Relaxed structures: FeNb2S6

In FeNb2S6, a fraction x of the S atoms was replaced by Te. Every composition used one cell of 9 atoms with 6 of these sites, and the atoms and the lattice relaxed.

FeNb2S6 (C2/m), spin-polarized, relaxed in rVV10:
{"group": "C2/m", "cell": {"a": 12.04, "b": 3.303, "c": 10.0, "beta": 117.68}, "sites": [["Fe", "2a", 0, 0, 0], ["Nb", "4i", 0.179, 0.5, 0.2879], ["S", "4i", 0.0034, 0, 0.228], ["S", "4i", 0.1593, 0.5, 0.5402], ["S", "4i", 0.2111, 0, 0.1196]]}
